Relaxed structures: Ca2CoTeO6

Films of Ca2CoTeO6 with (010) faces were cut to different thicknesses. Each has the bulk's composition, and bare surfaces. The in-plane lattice was held at the bulk's, and all atoms relaxed.

The (010) surface of Ca2CoTeO6 (P21/c), 5.6 Å film, spin-polarized, relaxed in HSE06:
20
Lattice="5.448 0.0174 0 -0.0525 7.7003 0 0 0 18.169" pbc="T T F"
O 1.021 0.154 6.721
O 1.014 3.716 6.791
Ca 0.097 5.746 7.481
Te 2.652 0.052 7.676
O 3.158 1.969 7.652
Co 2.436 3.752 7.761
Ca 0.008 1.911 7.908
O 2.382 5.789 7.877
O 4.339 7.453 8.624
O 4.448 4.177 8.837
O 1.75 0.318 9.332
O 1.641 3.595 9.545
O 5.132 1.948 10.292
Ca 2.706 5.77 10.261
Co 5.134 7.611 10.408
Te 5.35 3.911 10.493
O 0.408 5.811 10.517
Ca 2.848 1.905 10.688
O 3.719 4.013 11.448
O 3.712 7.575 11.378

The (010) surface of Ca2CoTeO6 (P21/c), 5.6 Å film, spin-polarized, relaxed in PBEsol (doubtful):
20
Lattice="5.4035 0 0 -0.0766 7.6707 0 0 0 18.169" pbc="T T F"
O 0.881 0.127 6.709
O 1.103 3.681 6.854
Te 2.59 0.077 7.53
O 3.084 2.055 7.72
Ca 0.086 5.687 7.654
Co 2.468 3.795 7.864
O 2.391 5.642 7.878
Ca 0.02 1.959 7.966
O 4.292 7.41 8.73
O 4.353 4.085 8.894
O 1.69 0.25 9.275
O 1.629 3.575 9.439
Ca 2.684 5.794 10.203
O 5.131 1.807 10.291
Co 5.131 7.63 10.305
O 0.344 5.891 10.449
Ca 2.826 1.851 10.515
Te 5.254 3.913 10.639
O 3.766 7.516 11.315
O 3.545 3.962 11.46

The (010) surface of Ca2CoTeO6 (P21/c), 5.6 Å film, spin-polarized, relaxed in r2SCAN:
20
Lattice="5.4324 0.0071 0 -0.0669 7.7165 0 0 0 18.169" pbc="T T F"
O 0.99 0.156 6.724
O 1.015 3.719 6.787
Ca 0.074 5.75 7.489
Te 2.642 0.047 7.656
O 3.142 1.981 7.665
Co 2.445 3.755 7.763
Ca 0.022 1.923 7.941
O 2.369 5.788 7.851
O 4.315 7.465 8.645
O 4.415 4.169 8.834
O 1.732 0.307 9.335
O 1.632 3.603 9.524
Ca 2.705 5.785 10.228
O 5.118 1.933 10.318
Co 5.128 7.616 10.406
Te 5.325 3.909 10.513
O 0.392 5.836 10.504
Ca 2.824 1.895 10.68
O 3.672 4.018 11.445
O 3.698 7.581 11.382

The (010) surface of Ca2CoTeO6 (P21/c), 5.6 Å film, spin-polarized, relaxed in r2SCAN+rVV10:
20
Lattice="5.4113 0.0064 0 -0.0676 7.6836 0 0 0 18.169" pbc="T T F"
O 0.98 0.157 6.722
O 1.004 3.7 6.786
Ca 0.064 5.724 7.486
Te 2.635 0.048 7.647
O 3.137 1.977 7.662
Co 2.437 3.739 7.758
O 2.362 5.758 7.841
Ca 0.031 1.915 7.958
O 4.296 7.43 8.654
O 4.394 4.154 8.844
O 1.723 0.309 9.325
O 1.624 3.585 9.515
Ca 2.703 5.76 10.211
O 5.101 1.92 10.328
Co 5.109 7.584 10.411
Te 5.307 3.893 10.522
O 0.398 5.815 10.508
Ca 2.804 1.885 10.683
O 3.652 4.002 11.447
O 3.676 7.545 11.383

The (010) surface of Ca2CoTeO6 (P21/c), 8.4 Å film, spin-polarized, relaxed in HSE06:
30
Lattice="5.448 0.0174 0 -0.0525 7.7003 0 0 0 20.9696" pbc="T T F"
O 0.354 3.878 6.625
O 0.503 0.248 6.771
O 2.647 2.173 7.337
Te 2.237 0.273 7.422
Ca 4.845 5.858 7.356
Co 1.843 3.981 7.513
O 2.442 5.685 7.61
Ca 4.898 2.175 7.789
O 4.392 4.326 8.991
O 4.438 7.297 9.147
O 1.765 0.263 9.254
O 1.537 3.56 9.413
Ca 2.775 5.807 10.089
O 4.872 2.003 10.154
Co 0 0 10.485
Te -0.026 3.85 10.485
O 0.523 5.715 10.816
Ca 2.62 1.91 10.881
O 3.859 4.157 11.557
O 3.63 7.455 11.716
O 0.958 0.42 11.823
O 1.003 3.392 11.978
Ca 0.498 5.543 13.181
O 2.953 2.033 13.359
Co 3.552 3.737 13.456
Te 3.158 7.445 13.547
Ca 0.551 1.86 13.614
O 2.748 5.545 13.633
O 4.892 7.47 14.199
O 5.041 3.84 14.345

The (010) surface of Ca2CoTeO6 (P21/c), 8.4 Å film, spin-polarized, relaxed in PBEsol:
30
Lattice="5.4035 0 0 -0.0766 7.6707 0 0 0 20.9696" pbc="T T F"
O 0.389 3.852 6.64
O 0.51 0.236 6.767
O 2.686 2.187 7.33
Te 2.264 0.258 7.436
Ca 4.849 5.811 7.366
Co 1.879 3.958 7.544
O 2.429 5.68 7.618
Ca 4.913 2.13 7.822
O 4.33 4.289 8.962
O 4.372 7.255 9.107
O 1.752 0.269 9.284
O 1.55 3.505 9.41
Ca 2.748 5.798 10.077
O 4.8 1.959 10.168
Co 0 0 10.485
Te -0.038 3.835 10.485
O 0.527 5.712 10.802
Ca 2.579 1.873 10.892
O 3.777 4.166 11.56
O 3.575 7.402 11.685
O 0.955 0.416 11.862
O 0.997 3.382 12.007
Ca 0.414 5.54 13.148
O 2.898 1.991 13.352
Co 3.447 3.713 13.425
Te 3.063 7.413 13.534
Ca 0.478 1.86 13.604
O 2.64 5.484 13.64
O 4.817 7.435 14.203
O 4.937 3.819 14.33

The (010) surface of Ca2CoTeO6 (P21/c), 8.4 Å film, spin-polarized, relaxed in r2SCAN:
30
Lattice="5.4324 0.0071 0 -0.0669 7.7165 0 0 0 20.9696" pbc="T T F"
O 0.374 3.877 6.619
O 0.51 0.244 6.767
O 2.662 2.183 7.347
Te 2.254 0.271 7.425
Ca 4.853 5.855 7.352
Co 1.862 3.99 7.527
O 2.424 5.707 7.625
Ca 4.915 2.159 7.804
O 4.371 4.323 8.973
O 4.41 7.302 9.125
O 1.762 0.27 9.264
O 1.544 3.549 9.416
Ca 2.764 5.822 10.085
O 4.843 1.995 10.163
Co 0 0 10.485
Te -0.033 3.858 10.485
O 0.522 5.728 10.807
Ca 2.602 1.902 10.885
O 3.822 4.175 11.553
O 3.604 7.454 11.705
O 0.955 0.421 11.845
O 0.994 3.401 11.997
Ca 0.451 5.565 13.166
O 2.941 2.017 13.344
Co 3.504 3.734 13.442
Te 3.112 7.452 13.545
Ca 0.513 1.868 13.617
O 2.703 5.54 13.623
O 4.855 7.479 14.202
O 4.991 3.847 14.35

The (010) surface of Ca2CoTeO6 (P21/c), 8.4 Å film, spin-polarized, relaxed in r2SCAN+rVV10:
30
Lattice="5.4113 0.0064 0 -0.0676 7.6836 0 0 0 20.9696" pbc="T T F"
O 0.39 3.845 6.63
O 0.529 0.231 6.767
Te 2.271 0.255 7.432
O 2.677 2.17 7.365
Ca 4.857 5.825 7.359
Co 1.875 3.963 7.539
O 2.41 5.691 7.644
Ca 4.924 2.124 7.824
O 4.35 4.296 8.971
O 4.391 7.282 9.116
O 1.757 0.271 9.268
O 1.542 3.524 9.421
Ca 2.754 5.8 10.09
O 4.827 1.979 10.178
Co 0 0 10.485
Te -0.034 3.842 10.485
O 0.517 5.711 10.791
Ca 2.59 1.89 10.88
O 3.802 4.166 11.548
O 3.586 7.419 11.702
O 0.952 0.408 11.854
O 0.994 3.394 11.999
Ca 0.42 5.566 13.146
O 2.934 1.999 13.326
Co 3.469 3.727 13.43
Te 3.073 7.435 13.537
Ca 0.487 1.865 13.611
O 2.666 5.52 13.605
O 4.815 7.459 14.202
O 4.954 3.845 14.34

The (010) surface of Ca2CoTeO6 (P21/c), 11.2 Å film, spin-polarized, relaxed in HSE06:
40
Lattice="5.448 0.0174 0 -0.0525 7.7003 0 0 0 23.7701" pbc="T T F"
O 0.789 0.164 6.732
O 0.618 3.739 6.723
Te 2.5 0.036 7.446
O 2.989 2.116 7.503
Ca 5.309 5.781 7.471
Co 2.124 3.73 7.567
O 2.309 5.724 7.744
Ca 5.204 1.962 7.894
O 4.564 7.347 9.023
O 4.506 4.316 9.071
O 1.917 0.261 9.246
O 1.681 3.613 9.502
Ca 2.889 5.768 10.098
O 5.084 2.033 10.287
Co 0.076 7.633 10.452
Te 0.104 3.864 10.571
Ca 2.773 1.924 10.666
O 0.649 5.694 10.827
O 4.009 4.218 11.711
O 3.86 7.255 11.683
O 1.312 0.359 12.059
O 1.162 3.396 12.088
O 3.399 1.852 12.943
Ca 0.023 5.766 13.104
Te 2.855 0.023 13.199
Co 2.826 3.792 13.318
O 2.334 5.875 13.483
Ca 0.191 1.909 13.672
O 4.379 7.472 14.268
O 4.614 4.12 14.524
O 1.808 0.458 14.699
O 1.866 3.488 14.747
Ca 2.454 5.804 15.876
O 5.06 1.882 16.026
Co 4.822 7.589 16.204
Ca 2.611 1.922 16.299
Te 5.197 3.894 16.324
O 0.239 5.957 16.267
O 3.486 4.023 17.038
O 3.315 7.598 17.047

The (010) surface of Ca2CoTeO6 (P21/c), 11.2 Å film, spin-polarized, relaxed in PBEsol:
40
Lattice="5.4035 0 0 -0.0766 7.6707 0 0 0 23.7701" pbc="T T F"
O 0.768 0.155 6.727
O 0.636 3.704 6.708
Te 2.507 0.035 7.446
O 3.018 2.116 7.468
Ca 5.28 5.715 7.452
Co 2.149 3.706 7.569
O 2.261 5.681 7.766
Ca 5.218 1.939 7.925
O 4.434 4.28 9.024
O 4.478 7.292 8.975
O 1.889 0.294 9.258
O 1.673 3.575 9.493
Ca 2.838 5.742 10.078
O 4.986 1.982 10.281
Co 0.023 7.62 10.435
Te 0.069 3.849 10.561
Ca 2.708 1.918 10.715
O 0.631 5.696 10.805
O 3.907 4.208 11.7
O 3.795 7.199 11.665
O 1.244 0.373 12.07
O 1.132 3.364 12.105
O 3.371 1.861 12.966
Ca -0.032 5.753 13.055
Te 2.809 0.013 13.209
Co 2.763 3.785 13.335
O 2.246 5.817 13.489
Ca 0.175 1.906 13.692
O 4.337 7.41 14.277
O 4.552 4.13 14.512
O 1.77 0.445 14.746
O 1.814 3.457 14.795
Ca 2.478 5.775 15.845
O 5.001 1.846 16.004
Co 4.813 7.541 16.201
Ca 2.616 1.88 16.318
Te 5.171 3.87 16.324
O 0.278 5.951 16.302
O 3.432 3.991 17.043
O 3.299 7.54 17.062

The (010) surface of Ca2CoTeO6 (P21/c), 11.2 Å film, spin-polarized, relaxed in r2SCAN:
40
Lattice="5.4324 0.0071 0 -0.0669 7.7165 0 0 0 23.7701" pbc="T T F"
O 0.777 0.16 6.728
O 0.633 3.74 6.706
Te 2.502 0.028 7.437
Ca 5.288 5.763 7.45
O 3.002 2.123 7.501
Co 2.147 3.73 7.566
O 2.277 5.736 7.759
Ca 5.222 1.962 7.907
O 4.472 4.309 9.047
O 4.536 7.34 9.006
O 1.914 0.276 9.246
O 1.675 3.618 9.5
Ca 2.862 5.777 10.092
O 5.049 2.02 10.286
Co 0.052 7.658 10.451
Te 0.086 3.873 10.565
Ca 2.745 1.931 10.682
O 0.631 5.71 10.818
O 3.961 4.222 11.704
O 3.823 7.26 11.675
O 1.278 0.36 12.066
O 1.14 3.398 12.096
O 3.381 1.856 12.952
Ca -0.005 5.786 13.088
Te 2.835 0.018 13.205
Co 2.802 3.803 13.32
O 2.299 5.875 13.484
Ca 0.18 1.915 13.678
O 4.358 7.48 14.27
O 4.596 4.138 14.525
O 1.789 0.448 14.723
O 1.853 3.479 14.765
Ca 2.472 5.816 15.863
O 5.027 1.881 16.012
Co 4.83 7.592 16.204
Ca 2.605 1.901 16.32
Te 5.184 3.889 16.333
O 0.253 5.978 16.269
O 3.46 4.022 17.042
O 3.316 7.602 17.064

The (010) surface of Ca2CoTeO6 (P21/c), 11.2 Å film, spin-polarized, relaxed in r2SCAN+rVV10:
40
Lattice="5.4113 0.0064 0 -0.0676 7.6836 0 0 0 23.7701" pbc="T T F"
O 0.779 0.16 6.734
O 0.64 3.719 6.717
Te 2.505 0.03 7.445
O 3.002 2.105 7.526
Ca 5.266 5.739 7.454
Co 2.151 3.716 7.579
O 2.269 5.708 7.775
Ca 5.221 1.945 7.93
O 4.446 4.283 9.047
O 4.505 7.314 9.004
O 1.896 0.279 9.25
O 1.666 3.598 9.506
Ca 2.847 5.756 10.097
O 5.027 2.005 10.303
Co 0.045 7.629 10.451
Te 0.079 3.857 10.569
Ca 2.731 1.919 10.685
O 0.622 5.693 10.814
O 3.935 4.208 11.702
O 3.802 7.238 11.669
O 1.263 0.363 12.068
O 1.131 3.393 12.102
O 3.361 1.855 12.956
Ca -0.008 5.758 13.085
Te 2.819 0.019 13.202
Co 2.785 3.79 13.319
O 2.288 5.843 13.467
Ca 0.175 1.911 13.673
O 4.338 7.443 14.264
O 4.568 4.124 14.52
O 1.775 0.438 14.723
O 1.833 3.469 14.766
Ca 2.481 5.784 15.841
O 5.009 1.869 15.995
O 0.263 5.944 16.245
Co 4.823 7.561 16.191
Ca 2.594 1.894 16.316
Te 5.176 3.875 16.325
O 3.451 4.005 17.036
O 3.311 7.564 17.053
